Relaxed structures: CAl4Cl6O

In CAl4Cl6O, every Cl atom was replaced by F, Br or I. Each began in the structure of CAl4Cl6O, and the atoms and the lattice relaxed within its symmetry.

CAl4Cl6O (R3m), unstable to distortion according to a learned potential, relaxed in rVV10 (our DFT code):
{"group": "R3m", "cell": {"a": 12.438, "c": 6.978}, "sites": [["Al", "3a", 0, 0, 0.7586], ["Al", "9b", 0.2154, 0.4307, 0.4442], ["C", "3a", 0, 0, 0.4658], ["Cl", "9b", 0.0002, 0.5001, 0.3848], ["Cl", "9b", 0.031, 0.5155, 0.8795], ["O", "3a", 0, 0, 0.3023]]}

CAl4Cl6O (R3m), unstable to distortion according to a learned potential, relaxed in r2SCAN+D3(BJ) (VASP):
{"group": "R3m", "cell": {"a": 12.423, "c": 6.989}, "sites": [["Al", "3a", 0, 0, 0.7636], ["Al", "9b", 0.2159, 0.4318, 0.4438], ["C", "3a", 0, 0, 0.4766], ["Cl", "9b", 0.025, 0.5125, 0.8779], ["Cl", "9b", 0.1667, 0.3335, 0.7112], ["O", "3a", 0, 0, 0.3134]]}

CAl4Cl6O (R3m), unstable to distortion according to a learned potential, relaxed in HSE06+D3(BJ) (VASP):
{"group": "R3m", "cell": {"a": 12.356, "c": 6.969}, "sites": [["Al", "3a", 0, 0, 0.7651], ["Al", "9b", 0.2156, 0.4312, 0.4449], ["C", "3a", 0, 0, 0.4726], ["Cl", "9b", 0.003, 0.5015, 0.3782], ["Cl", "9b", 0.0261, 0.5131, 0.8784], ["O", "3a", 0, 0, 0.3102]]}

CAl4F6O (R3m), unstable to distortion according to a learned potential, relaxed in HSE06+D3(BJ) (VASP):
{"group": "R3m", "cell": {"a": 11.334, "c": 5.958}, "sites": [["Al", "3a", 0, 0, 0.8284], ["Al", "9b", 0.2076, 0.4152, 0.4573], ["C", "3a", 0, 0, 0.4873], ["F", "9b", 0.0053, 0.5027, 0.8842], ["F", "9b", 0.03, 0.515, 0.3385], ["O", "3a", 0, 0, 0.2962]]}

CAl4Br6O (R3m), unstable to distortion according to a learned potential, relaxed in r2SCAN+D3(BJ) (VASP):
{"group": "R3m", "cell": {"a": 12.781, "c": 7.493}, "sites": [["Al", "3a", 0, 0, 0.7655], ["Al", "9b", 0.2182, 0.4365, 0.4379], ["Br", "9b", 0.0013, 0.5007, 0.3738], ["Br", "9b", 0.0243, 0.5121, 0.8697], ["C", "3a", 0, 0, 0.4975], ["O", "3a", 0, 0, 0.3453]]}

CAl4Br6O (R3m), unstable to distortion according to a learned potential, relaxed in HSE06+D3(BJ) (VASP):
{"group": "R3m", "cell": {"a": 12.624, "c": 7.42}, "sites": [["Al", "3a", 0, 0, 0.7691], ["Al", "9b", 0.2175, 0.4349, 0.4383], ["Br", "9b", 0.0067, 0.5034, 0.3753], ["Br", "9b", 0.0279, 0.5139, 0.8687], ["C", "3a", 0, 0, 0.4944], ["O", "3a", 0, 0, 0.3418]]}

CAl4Br6O (R3m), unstable to distortion according to a learned potential, relaxed in LDA (CP2K):
{"group": "R3m", "cell": {"a": 12.338, "c": 7.314}, "sites": [["Al", "3a", 0, 0, 0.788], ["Al", "9b", 0.2164, 0.4328, 0.4285], ["Br", "9b", 0.014, 0.507, 0.3727], ["Br", "9b", 0.0353, 0.5176, 0.8584], ["C", "3a", 0, 0, 0.521], ["O", "3a", 0, 0, 0.3643]]}

CAl4I6O (R3m), unstable to distortion according to a learned potential, relaxed in r2SCAN+D3(BJ) (VASP):
{"group": "R3m", "cell": {"a": 13.348, "c": 8.202}, "sites": [["Al", "3a", 0, 0, 0.769], ["Al", "9b", 0.2217, 0.4433, 0.4303], ["C", "3a", 0, 0, 0.5239], ["I", "9b", 0.0069, 0.5035, 0.3673], ["I", "9b", 0.0246, 0.5123, 0.8606], ["O", "3a", 0, 0, 0.3848]]}

CAl4I6O (R3m), unstable to distortion according to a learned potential, relaxed in HSE06+D3(BJ) (VASP):
{"group": "R3m", "cell": {"a": 13.077, "c": 8.023}, "sites": [["Al", "3a", 0, 0, 0.7751], ["Al", "9b", 0.2206, 0.4412, 0.4299], ["C", "3a", 0, 0, 0.5209], ["I", "9b", 0.0139, 0.507, 0.3709], ["I", "9b", 0.0315, 0.5158, 0.8581], ["O", "3a", 0, 0, 0.3797]]}

CAl4I6O (R3m), unstable to distortion according to a learned potential, relaxed in LDA (CP2K):
{"group": "R3m", "cell": {"a": 12.903, "c": 8.003}, "sites": [["Al", "3a", 0, 0, 0.7868], ["Al", "9b", 0.22, 0.44, 0.4202], ["C", "3a", 0, 0, 0.5425], ["I", "9b", 0.0177, 0.5089, 0.3679], ["I", "9b", 0.0392, 0.5196, 0.8532], ["O", "3a", 0, 0, 0.3992]]}

CAl4Br6O (R3m), held on the lattice of CAl4Cl6O, relaxed in rVV10 (our DFT code):
{"group": "R3m", "cell": {"a": 12.438, "c": 6.978}, "sites": [["Al", "3a", 0, 0, 0.7731], ["Al", "9b", 0.2166, 0.4333, 0.4342], ["Br", "9b", 0.0098, 0.5049, 0.3929], ["Br", "9b", 0.0452, 0.5226, 0.8648], ["C", "3a", 0, 0, 0.4837], ["O", "3a", 0, 0, 0.3197]]}

CAl4Br6O (R3m), held on the lattice of CAl4Cl6O, relaxed in r2SCAN+D3(BJ) (VASP):
{"group": "R3m", "cell": {"a": 12.422, "c": 6.989}, "sites": [["Al", "3a", 0, 0, 0.7822], ["Al", "9b", 0.217, 0.4339, 0.4347], ["Br", "9b", 0.0127, 0.5064, 0.384], ["Br", "9b", 0.0374, 0.5187, 0.8609], ["C", "3a", 0, 0, 0.4975], ["O", "3a", 0, 0, 0.3338]]}

CAl4Br6O (R3m), held on the lattice of CAl4Cl6O, relaxed in HSE06+D3(BJ) (VASP):
{"group": "R3m", "cell": {"a": 12.349, "c": 6.968}, "sites": [["Al", "3a", 0, 0, 0.7813], ["Al", "9b", 0.2168, 0.4335, 0.4362], ["Br", "9b", 0.0142, 0.5071, 0.3857], ["Br", "9b", 0.0383, 0.5191, 0.8617], ["C", "3a", 0, 0, 0.4915], ["O", "3a", 0, 0, 0.3287]]}

CAl4Br6O (R3m), held on the lattice of CAl4Cl6O, relaxed in LDA (CP2K) (doubtful: this method may have relaxed the cell to another structure than the given one):
{"group": "R3m", "cell": {"a": 11.978, "c": 6.807}, "sites": [["Al", "3a", 0, 0, 0.8691], ["Al", "9b", 0.2212, 0.4423, 0.406], ["Br", "9b", 0.0269, 0.5134, 0.359], ["Br", "9b", 0.0398, 0.5199, 0.8346], ["C", "3a", 0, 0, 0.578], ["O", "3a", 0, 0, 0.4061]]}
